Relaxed structures: NiAl

In NiAl, one Ni atom in 16 was replaced by V or Re. All runs used one cell of 32 atoms, in which the atoms and the lattice relaxed.

V substituting for Ni in NiAl (Pm-3m), 1 in 16, relaxed in r2SCAN (our DFT code):
{"group": "Fm-3m", "cell": {"a": 11.51}, "sites": [["Al", "32f", 0.1245, 0.1245, 0.3755], ["Al", "32f", 0.1275, 0.1275, 0.1275], ["Ni", "4b", 0, 0, 0.5], ["Ni", "8c", 0.25, 0.25, 0.25], ["Ni", "24d", 0, 0.25, 0.25], ["Ni", "24e", 0, 0, 0.2492], ["V", "4a", 0, 0, 0]]}

V substituting for Ni in NiAl (Pm-3m), 1 in 16, relaxed in PBEsol (our DFT code):
{"group": "Fm-3m", "cell": {"a": 11.503}, "sites": [["Al", "32f", 0.1244, 0.1244, 0.3756], ["Al", "32f", 0.1274, 0.1274, 0.1274], ["Ni", "4b", 0, 0, 0.5], ["Ni", "8c", 0.25, 0.25, 0.25], ["Ni", "24d", 0, 0.25, 0.25], ["Ni", "24e", 0, 0, 0.2486], ["V", "4a", 0, 0, 0]]}

V substituting for Ni in NiAl (Pm-3m), 1 in 16, relaxed in LDA (VASP):
{"group": "Fm-3m", "cell": {"a": 11.403}, "sites": [["Al", "32f", 0.1244, 0.1244, 0.3756], ["Al", "32f", 0.1274, 0.1274, 0.1274], ["Ni", "4b", 0, 0, 0.5], ["Ni", "8c", 0.25, 0.25, 0.25], ["Ni", "24d", 0, 0.25, 0.25], ["Ni", "24e", 0, 0, 0.2489], ["V", "4a", 0, 0, 0]]}

V substituting for Ni in NiAl (Pm-3m), 1 in 16, relaxed in HSE06 (our DFT code):
{"group": "Fm-3m", "cell": {"a": 11.515}, "sites": [["Al", "32f", 0.1248, 0.1248, 0.3752], ["Al", "32f", 0.1271, 0.1271, 0.1271], ["Ni", "4b", 0, 0, 0.5], ["Ni", "8c", 0.25, 0.25, 0.25], ["Ni", "24d", 0, 0.25, 0.25], ["Ni", "24e", 0, 0, 0.2511], ["V", "4a", 0, 0, 0]]}

Re substituting for Ni in NiAl (Pm-3m), 1 in 16, relaxed in r2SCAN (our DFT code):
{"group": "Fm-3m", "cell": {"a": 11.515}, "sites": [["Al", "32f", 0.1242, 0.1242, 0.3758], ["Al", "32f", 0.1272, 0.1272, 0.1272], ["Ni", "4b", 0, 0, 0.5], ["Ni", "8c", 0.25, 0.25, 0.25], ["Ni", "24d", 0, 0.25, 0.25], ["Ni", "24e", 0, 0, 0.2495], ["Re", "4a", 0, 0, 0]]}

Re substituting for Ni in NiAl (Pm-3m), 1 in 16, relaxed in PBEsol (our DFT code):
{"group": "Fm-3m", "cell": {"a": 11.51}, "sites": [["Al", "32f", 0.1242, 0.1242, 0.3758], ["Al", "32f", 0.1273, 0.1273, 0.1273], ["Ni", "4b", 0, 0, 0.5], ["Ni", "8c", 0.25, 0.25, 0.25], ["Ni", "24d", 0, 0.25, 0.25], ["Ni", "24e", 0, 0, 0.2491], ["Re", "4a", 0, 0, 0]]}

Re substituting for Ni in NiAl (Pm-3m), 1 in 16, relaxed in LDA (VASP):
{"group": "Fm-3m", "cell": {"a": 11.416}, "sites": [["Al", "32f", 0.1241, 0.1241, 0.3759], ["Al", "32f", 0.1276, 0.1276, 0.1276], ["Ni", "4b", 0, 0, 0.5], ["Ni", "8c", 0.25, 0.25, 0.25], ["Ni", "24d", 0, 0.25, 0.25], ["Ni", "24e", 0, 0, 0.2492], ["Re", "4a", 0, 0, 0]]}

Re substituting for Ni in NiAl (Pm-3m), 1 in 16, relaxed in HSE06 (our DFT code):
{"group": "Fm-3m", "cell": {"a": 11.522}, "sites": [["Al", "32f", 0.1239, 0.1239, 0.3761], ["Al", "32f", 0.1271, 0.1271, 0.1271], ["Ni", "4b", 0, 0, 0.5], ["Ni", "8c", 0.25, 0.25, 0.25], ["Ni", "24d", 0, 0.25, 0.25], ["Ni", "24e", 0, 0, 0.2487], ["Re", "4a", 0, 0, 0]]}
